Relaxed structures: CuAlSTe

In CuAlSTe, one Al atom in 8 was replaced by Si, Co or Cd. All runs used one cell of 32 atoms, in which the atoms and the lattice relaxed.

Si substituting for Al in CuAlSTe (I212121), 1 in 8, relaxed in r2SCAN (VASP):
32
Lattice="5.7502 5.7424 0 -5.6694 5.6617 0 -0.0404 -5.702 11.1245" pbc="T T T"
Cu -2.833 4.271 1.131
Cu 2.893 4.282 1.131
Al -0.02 1.377 1.222
Al 0.08 7.176 1.222
Te 1.503 2.833 2.744
Te -1.443 5.72 2.744
Te -4.172 2.833 2.799
Te 4.232 5.72 2.799
Al 0.03 4.277 4.313
Al -0.01 -1.426 4.353
Cu 2.865 1.446 4.439
Cu -2.845 1.405 4.459
S -1.403 2.934 5.547
S 1.463 5.619 5.547
S 1.412 -0.065 5.564
S 4.318 2.956 5.564
Cu -0.022 1.429 6.702
Cu 0.083 7.124 6.702
Al -2.829 4.256 6.782
Al 2.889 4.297 6.782
Te 1.39 2.855 8.313
Te -1.33 5.698 8.313
Te 1.367 -2.863 8.367
Te -1.387 0.012 8.367
Al 2.865 1.446 9.9
Cu -0.01 -1.426 9.99
Si -2.845 1.405 10.029
Cu 0.03 4.277 9.972
S -1.454 -2.954 11.117
S -4.373 -0.054 11.106
S 1.434 0.103 11.117
S -1.317 2.864 11.106

Si substituting for Al in CuAlSTe (I212121), 1 in 8, relaxed in PBEsol (VASP):
32
Lattice="5.7163 5.676 0 -5.6388 5.599 0 -0.0388 -5.6375 11.0995" pbc="T T T"
Cu -2.816 4.223 1.113
Cu 2.874 4.234 1.113
Al -0.014 1.366 1.22
Al 0.072 7.09 1.22
Te 1.524 2.802 2.742
Te -1.465 5.654 2.742
Te -4.125 2.802 2.787
Te 4.183 5.654 2.787
Al -0.01 -1.409 4.341
Al 0.029 4.228 4.305
Cu -2.829 1.39 4.464
Cu 2.848 1.429 4.45
S -1.398 2.862 5.536
S 1.456 5.594 5.536
S 1.406 -0.026 5.55
S 4.291 2.884 5.55
Cu -0.025 1.405 6.673
Cu 0.083 7.051 6.673
Al -2.816 4.207 6.768
Al 2.874 4.249 6.768
Te 1.356 2.817 8.293
Te -1.297 5.639 8.293
Te 1.338 -2.832 8.354
Te -1.357 0.013 8.354
Al 2.848 1.429 9.88
Cu 0.029 4.228 9.949
Cu -0.01 -1.409 9.988
Si -2.829 1.39 10.005
S -1.442 -2.88 11.093
S -4.33 -0.072 11.074
S 1.423 0.061 11.093
S -1.328 2.852 11.074

Co substituting for Al in CuAlSTe (I212121), 1 in 8, spin-polarized, relaxed in r2SCAN (VASP):
32
Lattice="5.6383 5.6487 0 -5.6201 5.6305 0 -0.0091 -5.6396 11.3011" pbc="T T T"
Cu -2.862 4.25 1.147
Cu 2.876 4.21 1.147
Al 0.007 1.378 1.215
Al 0.007 7.081 1.215
Te -4.136 2.798 2.84
Te 1.477 2.817 2.804
Te -1.463 5.642 2.804
Te 4.149 5.661 2.84
Al -0.002 -1.41 4.396
Al 0.007 4.23 4.391
Cu -2.812 1.405 4.54
Cu 2.817 1.414 4.485
S 1.41 -0.069 5.637
S 4.223 2.898 5.637
S -1.39 2.894 5.657
S 1.404 5.565 5.657
Cu 0.014 1.384 6.817
Cu 0 7.075 6.817
Al -2.831 4.207 6.897
Al 2.844 4.253 6.897
Te -1.381 0.055 8.501
Te -4.244 2.755 8.501
Te 1.344 2.835 8.475
Te -1.33 5.624 8.475
Cu -0.002 -1.41 10.075
Co -2.812 1.405 10.116
Al 2.817 1.414 10.06
Cu 0.007 4.23 10.197
S -1.418 -2.888 11.296
S -4.242 0.049 11.294
S 1.414 0.069 11.296
S -1.383 2.761 11.294

Co substituting for Al in CuAlSTe (I212121), 1 in 8, spin-polarized, relaxed in PBEsol (VASP):
32
Lattice="5.5927 5.566 0 -5.5919 5.5653 0 -0.0004 -5.5657 11.2477" pbc="T T T"
Cu -2.831 4.192 1.108
Cu 2.832 4.157 1.108
Al 0.024 1.359 1.193
Al -0.023 6.99 1.193
Te -4.093 2.771 2.806
Te 1.496 2.778 2.796
Te -1.495 5.571 2.796
Te 4.093 5.578 2.806
Al 0 -1.391 4.367
Al 0 4.174 4.365
Cu -2.796 1.391 4.511
Cu 2.796 1.392 4.493
S 1.39 -0.038 5.628
S -1.39 2.817 5.629
S 4.202 2.821 5.628
S 1.39 5.532 5.629
Cu -0.017 1.356 6.784
Cu 0.018 6.992 6.784
Al -2.825 4.142 6.867
Al 2.825 4.207 6.867
Te 1.3 2.798 8.436
Te -1.3 5.551 8.436
Te -1.392 0.093 8.518
Te -4.2 2.69 8.518
Cu 0 -1.391 10.03
Al 2.796 1.392 10.008
Co -2.796 1.391 10.097
Cu 0 4.174 10.168
S -1.395 -2.812 11.236
S -4.172 0.041 11.208
S 1.394 0.03 11.236
S -1.42 2.742 11.208
